Relaxed structures: WSSe

The S and Se atoms of WSSe were arranged in different patterns on the sites that they share. All patterns used one cell of 12 atoms with 8 of these sites, and the atoms and the lattice relaxed.

WSSe (P3m1), relaxed in r2SCAN+D3(BJ) (VASP):
{"group": "P3m1", "cell": {"a": 3.232, "c": 25.465}, "sites": [["S", "1b", "1/3", "2/3", 0.3152], ["S", "1b", "1/3", "2/3", 0.4362], ["S", "1b", "1/3", "2/3", 0.9365], ["S", "1c", "2/3", "1/3", 0.6865], ["Se", "1b", "1/3", "2/3", 0.8097], ["Se", "1c", "2/3", "1/3", 0.0594], ["Se", "1c", "2/3", "1/3", 0.1922], ["Se", "1c", "2/3", "1/3", 0.5597], ["W", "1b", "1/3", "2/3", 0.1258], ["W", "1b", "1/3", "2/3", 0.6265], ["W", "1c", "2/3", "1/3", 0.3758], ["W", "1c", "2/3", "1/3", 0.8765]]}

WSSe (P3m1), relaxed in rev-vdW-DF2 (VASP):
{"group": "P3m1", "cell": {"a": 3.234, "c": 25.487}, "sites": [["S", "1b", "1/3", "2/3", 0.3147], ["S", "1b", "1/3", "2/3", 0.4368], ["S", "1b", "1/3", "2/3", 0.937], ["S", "1c", "2/3", "1/3", 0.6871], ["Se", "1b", "1/3", "2/3", 0.8089], ["Se", "1c", "2/3", "1/3", 0.0587], ["Se", "1c", "2/3", "1/3", 0.1931], ["Se", "1c", "2/3", "1/3", 0.5589], ["W", "1b", "1/3", "2/3", 0.1259], ["W", "1b", "1/3", "2/3", 0.6265], ["W", "1c", "2/3", "1/3", 0.3758], ["W", "1c", "2/3", "1/3", 0.8765]]}

WSSe (P-3m1), relaxed in rev-vdW-DF2 (VASP):
{"group": "P-3m1", "cell": {"a": 3.235, "c": 12.756}, "sites": [["S", "2d", "1/3", "2/3", 0.881], ["Se", "2d", "1/3", "2/3", 0.6251], ["W", "2d", "1/3", "2/3", 0.24]]}

WSSe (P-6m2), P-6m2 order with 7% unlike pairs, relaxed in r2SCAN+D3(BJ) (VASP):
{"group": "P-6m2", "cell": {"a": 3.232, "c": 25.479}, "sites": [["S", "2g", 0, 0, 0.0605], ["S", "2h", "1/3", "2/3", 0.3107], ["Se", "2g", 0, 0, 0.4337], ["Se", "2h", "1/3", "2/3", 0.184], ["W", "1c", "1/3", "2/3", 0], ["W", "1d", "1/3", "2/3", 0.5], ["W", "2g", 0, 0, 0.2507]]}

WSSe (P-6m2), P-6m2 order with 7% unlike pairs, relaxed in rev-vdW-DF2 (VASP):
{"group": "P-6m2", "cell": {"a": 3.234, "c": 25.499}, "sites": [["S", "2g", 0, 0, 0.061], ["S", "2h", "1/3", "2/3", 0.3112], ["Se", "2g", 0, 0, 0.4328], ["Se", "2h", "1/3", "2/3", 0.1831], ["W", "1c", "1/3", "2/3", 0], ["W", "1d", "1/3", "2/3", 0.5], ["W", "2g", 0, 0, 0.2506]]}

WSSe (P-6m2), P-6m2 order with 0% unlike pairs, relaxed in r2SCAN+D3(BJ) (VASP):
{"group": "P-6m2", "cell": {"a": 3.231, "c": 12.742}, "sites": [["S", "2g", 0, 0, 0.3791], ["Se", "2h", "1/3", "2/3", 0.1327], ["W", "1a", 0, 0, 0], ["W", "1d", "1/3", "2/3", 0.5]]}

WSSe (P-6m2), P-6m2 order with 0% unlike pairs, relaxed in rev-vdW-DF2 (VASP):
{"group": "P-6m2", "cell": {"a": 3.233, "c": 12.752}, "sites": [["S", "2g", 0, 0, 0.378], ["Se", "2h", "1/3", "2/3", 0.1343], ["W", "1a", 0, 0, 0], ["W", "1d", "1/3", "2/3", 0.5]]}
